Relaxed structures: MgZn3Te4

In MgZn3Te4, every Zn atom was replaced by Cd or Hg. Each began in the structure of MgZn3Te4, and the atoms and the lattice relaxed within its symmetry.

MgZn3Te4 (P3m1), relaxed in LDA (Quantum ESPRESSO):
{"group": "P3m1", "cell": {"a": 4.282, "c": 14.22}, "sites": [["Mg", "1b", "1/3", "2/3", 0.0022], ["Te", "1b", "1/3", "2/3", 0.1963], ["Te", "1b", "1/3", "2/3", 0.6837], ["Te", "1c", "2/3", "1/3", 0.4403], ["Te", "1c", "2/3", "1/3", 0.9264], ["Zn", "1b", "1/3", "2/3", 0.5004], ["Zn", "1c", "2/3", "1/3", 0.2571], ["Zn", "1c", "2/3", "1/3", 0.7436]]}

MgZn3Te4 (P3m1), relaxed in B3PW91 (VASP):
{"group": "P3m1", "cell": {"a": 4.393, "c": 14.489}, "sites": [["Mg", "1b", "1/3", "2/3", 0.001], ["Te", "1b", "1/3", "2/3", 0.1947], ["Te", "1b", "1/3", "2/3", 0.6847], ["Te", "1c", "2/3", "1/3", 0.44], ["Te", "1c", "2/3", "1/3", 0.9288], ["Zn", "1b", "1/3", "2/3", 0.5003], ["Zn", "1c", "2/3", "1/3", 0.2558], ["Zn", "1c", "2/3", "1/3", 0.7448]]}

MgZn3Te4 (P3m1), relaxed in BLYP (SIESTA):
{"group": "P3m1", "cell": {"a": 4.53, "c": 14.864}, "sites": [["Mg", "1b", "1/3", "2/3", 0.0002], ["Te", "1b", "1/3", "2/3", 0.1932], ["Te", "1b", "1/3", "2/3", 0.6856], ["Te", "1c", "2/3", "1/3", 0.4395], ["Te", "1c", "2/3", "1/3", 0.9313], ["Zn", "1b", "1/3", "2/3", 0.4999], ["Zn", "1c", "2/3", "1/3", 0.2539], ["Zn", "1c", "2/3", "1/3", 0.7464]]}

MgCd3Te4 (P3m1), relaxed in LDA (Quantum ESPRESSO):
{"group": "P3m1", "cell": {"a": 4.53, "c": 14.83}, "sites": [["Cd", "1b", "1/3", "2/3", 0.5002], ["Cd", "1c", "2/3", "1/3", 0.2493], ["Cd", "1c", "2/3", "1/3", 0.7518], ["Mg", "1b", "1/3", "2/3", 0.9987], ["Te", "1b", "1/3", "2/3", 0.1852], ["Te", "1b", "1/3", "2/3", 0.6881], ["Te", "1c", "2/3", "1/3", 0.437], ["Te", "1c", "2/3", "1/3", 0.9396]]}

MgCd3Te4 (P3m1), relaxed in TM (VASP):
{"group": "P3m1", "cell": {"a": 4.584, "c": 14.993}, "sites": [["Cd", "1b", "1/3", "2/3", 0.5002], ["Cd", "1c", "2/3", "1/3", 0.2487], ["Cd", "1c", "2/3", "1/3", 0.7526], ["Mg", "1b", "1/3", "2/3", 0.9985], ["Te", "1b", "1/3", "2/3", 0.1843], ["Te", "1b", "1/3", "2/3", 0.6883], ["Te", "1c", "2/3", "1/3", 0.4366], ["Te", "1c", "2/3", "1/3", 0.9407]]}

MgCd3Te4 (P3m1), relaxed in B3PW91 (VASP):
{"group": "P3m1", "cell": {"a": 4.634, "c": 15.124}, "sites": [["Cd", "1b", "1/3", "2/3", 0.5001], ["Cd", "1c", "2/3", "1/3", 0.2483], ["Cd", "1c", "2/3", "1/3", 0.7525], ["Mg", "1b", "1/3", "2/3", 0.9985], ["Te", "1b", "1/3", "2/3", 0.1842], ["Te", "1b", "1/3", "2/3", 0.6887], ["Te", "1c", "2/3", "1/3", 0.4367], ["Te", "1c", "2/3", "1/3", 0.941]]}

MgHg3Te4 (P3m1), relaxed in r2SCAN (our DFT code):
{"group": "P3m1", "cell": {"a": 4.629, "c": 15.136}, "sites": [["Hg", "1b", "1/3", "2/3", 0.4999], ["Hg", "1c", "2/3", "1/3", 0.2485], ["Hg", "1c", "2/3", "1/3", 0.7527], ["Mg", "1b", "1/3", "2/3", 0.9979], ["Te", "1b", "1/3", "2/3", 0.1842], ["Te", "1b", "1/3", "2/3", 0.6885], ["Te", "1c", "2/3", "1/3", 0.4367], ["Te", "1c", "2/3", "1/3", 0.9416]]}

MgHg3Te4 (P3m1), relaxed in PBEsol (our DFT code):
{"group": "P3m1", "cell": {"a": 4.593, "c": 15.0}, "sites": [["Hg", "1b", "1/3", "2/3", 0.4999], ["Hg", "1c", "2/3", "1/3", 0.2488], ["Hg", "1c", "2/3", "1/3", 0.7519], ["Mg", "1b", "1/3", "2/3", 0.9982], ["Te", "1b", "1/3", "2/3", 0.1854], ["Te", "1b", "1/3", "2/3", 0.6883], ["Te", "1c", "2/3", "1/3", 0.437], ["Te", "1c", "2/3", "1/3", 0.9405]]}

MgHg3Te4 (P3m1), relaxed in LDA (Quantum ESPRESSO):
{"group": "P3m1", "cell": {"a": 4.552, "c": 14.865}, "sites": [["Hg", "1b", "1/3", "2/3", 0.4999], ["Hg", "1c", "2/3", "1/3", 0.2485], ["Hg", "1c", "2/3", "1/3", 0.7524], ["Mg", "1b", "1/3", "2/3", 0.9981], ["Te", "1b", "1/3", "2/3", 0.1848], ["Te", "1b", "1/3", "2/3", 0.6884], ["Te", "1c", "2/3", "1/3", 0.4368], ["Te", "1c", "2/3", "1/3", 0.9411]]}

MgHg3Te4 (P3m1), relaxed in TM (VASP):
{"group": "P3m1", "cell": {"a": 4.598, "c": 15.018}, "sites": [["Hg", "1b", "1/3", "2/3", 0.4999], ["Hg", "1c", "2/3", "1/3", 0.2483], ["Hg", "1c", "2/3", "1/3", 0.753], ["Mg", "1b", "1/3", "2/3", 0.9979], ["Te", "1b", "1/3", "2/3", 0.184], ["Te", "1b", "1/3", "2/3", 0.6885], ["Te", "1c", "2/3", "1/3", 0.4365], ["Te", "1c", "2/3", "1/3", 0.9419]]}

MgHg3Te4 (P3m1), relaxed in HSE06 (our DFT code):
{"group": "P3m1", "cell": {"a": 4.625, "c": 15.105}, "sites": [["Hg", "1b", "1/3", "2/3", 0.4999], ["Hg", "1c", "2/3", "1/3", 0.2486], ["Hg", "1c", "2/3", "1/3", 0.7523], ["Mg", "1b", "1/3", "2/3", 0.9982], ["Te", "1b", "1/3", "2/3", 0.1846], ["Te", "1b", "1/3", "2/3", 0.6886], ["Te", "1c", "2/3", "1/3", 0.4369], ["Te", "1c", "2/3", "1/3", 0.9409]]}

MgHg3Te4 (P3m1), relaxed in B3PW91 (VASP):
{"group": "P3m1", "cell": {"a": 4.645, "c": 15.132}, "sites": [["Hg", "1b", "1/3", "2/3", 0.4998], ["Hg", "1c", "2/3", "1/3", 0.2482], ["Hg", "1c", "2/3", "1/3", 0.7527], ["Mg", "1b", "1/3", "2/3", 0.998], ["Te", "1b", "1/3", "2/3", 0.1841], ["Te", "1b", "1/3", "2/3", 0.6888], ["Te", "1c", "2/3", "1/3", 0.4368], ["Te", "1c", "2/3", "1/3", 0.9416]]}

MgHg3Te4 (P3m1), relaxed in BLYP (SIESTA):
{"group": "P3m1", "cell": {"a": 4.782, "c": 15.586}, "sites": [["Hg", "1b", "1/3", "2/3", 0.4997], ["Hg", "1c", "2/3", "1/3", 0.2472], ["Hg", "1c", "2/3", "1/3", 0.7533], ["Mg", "1b", "1/3", "2/3", 0.9988], ["Te", "1b", "1/3", "2/3", 0.1836], ["Te", "1b", "1/3", "2/3", 0.6888], ["Te", "1c", "2/3", "1/3", 0.4362], ["Te", "1c", "2/3", "1/3", 0.9424]]}

MgCd3Te4 (P3m1), held on the lattice of MgZn3Te4, relaxed in r2SCAN (our DFT code):
{"group": "P3m1", "cell": {"a": 4.367, "c": 14.456}, "sites": [["Cd", "1b", "1/3", "2/3", 0.5015], ["Cd", "1c", "2/3", "1/3", 0.2489], ["Cd", "1c", "2/3", "1/3", 0.7549], ["Mg", "1b", "1/3", "2/3", 0.9981], ["Te", "1b", "1/3", "2/3", 0.1815], ["Te", "1b", "1/3", "2/3", 0.6881], ["Te", "1c", "2/3", "1/3", 0.4353], ["Te", "1c", "2/3", "1/3", 0.9417]]}

MgCd3Te4 (P3m1), held on the lattice of MgZn3Te4, relaxed in PBEsol (our DFT code):
{"group": "P3m1", "cell": {"a": 4.332, "c": 14.369}, "sites": [["Cd", "1b", "1/3", "2/3", 0.5016], ["Cd", "1c", "2/3", "1/3", 0.2494], ["Cd", "1c", "2/3", "1/3", 0.7544], ["Mg", "1b", "1/3", "2/3", 0.9984], ["Te", "1b", "1/3", "2/3", 0.1823], ["Te", "1b", "1/3", "2/3", 0.6877], ["Te", "1c", "2/3", "1/3", 0.4355], ["Te", "1c", "2/3", "1/3", 0.9407]]}

MgCd3Te4 (P3m1), held on the lattice of MgZn3Te4, relaxed in LDA (Quantum ESPRESSO):
{"group": "P3m1", "cell": {"a": 4.282, "c": 14.22}, "sites": [["Cd", "1b", "1/3", "2/3", 0.5018], ["Cd", "1c", "2/3", "1/3", 0.2492], ["Cd", "1c", "2/3", "1/3", 0.7551], ["Mg", "1b", "1/3", "2/3", 0.9981], ["Te", "1b", "1/3", "2/3", 0.1814], ["Te", "1b", "1/3", "2/3", 0.6879], ["Te", "1c", "2/3", "1/3", 0.4352], ["Te", "1c", "2/3", "1/3", 0.9414]]}

MgCd3Te4 (P3m1), held on the lattice of MgZn3Te4, relaxed in TM (VASP):
{"group": "P3m1", "cell": {"a": 4.339, "c": 14.304}, "sites": [["Cd", "1b", "1/3", "2/3", 0.5014], ["Cd", "1c", "2/3", "1/3", 0.2485], ["Cd", "1c", "2/3", "1/3", 0.7552], ["Mg", "1b", "1/3", "2/3", 0.9974], ["Te", "1b", "1/3", "2/3", 0.1813], ["Te", "1b", "1/3", "2/3", 0.6884], ["Te", "1c", "2/3", "1/3", 0.4354], ["Te", "1c", "2/3", "1/3", 0.9425]]}

MgCd3Te4 (P3m1), held on the lattice of MgZn3Te4, relaxed in HSE06 (our DFT code):
{"group": "P3m1", "cell": {"a": 4.386, "c": 14.489}, "sites": [["Cd", "1b", "1/3", "2/3", 0.5013], ["Cd", "1c", "2/3", "1/3", 0.2486], ["Cd", "1c", "2/3", "1/3", 0.7546], ["Mg", "1b", "1/3", "2/3", 0.9981], ["Te", "1b", "1/3", "2/3", 0.1819], ["Te", "1b", "1/3", "2/3", 0.6883], ["Te", "1c", "2/3", "1/3", 0.4355], ["Te", "1c", "2/3", "1/3", 0.9417]]}

MgCd3Te4 (P3m1), held on the lattice of MgZn3Te4, relaxed in B3PW91 (VASP):
{"group": "P3m1", "cell": {"a": 4.393, "c": 14.489}, "sites": [["Cd", "1b", "1/3", "2/3", 0.5013], ["Cd", "1c", "2/3", "1/3", 0.2484], ["Cd", "1c", "2/3", "1/3", 0.7547], ["Mg", "1b", "1/3", "2/3", 0.9979], ["Te", "1b", "1/3", "2/3", 0.1816], ["Te", "1b", "1/3", "2/3", 0.6884], ["Te", "1c", "2/3", "1/3", 0.4355], ["Te", "1c", "2/3", "1/3", 0.9421]]}
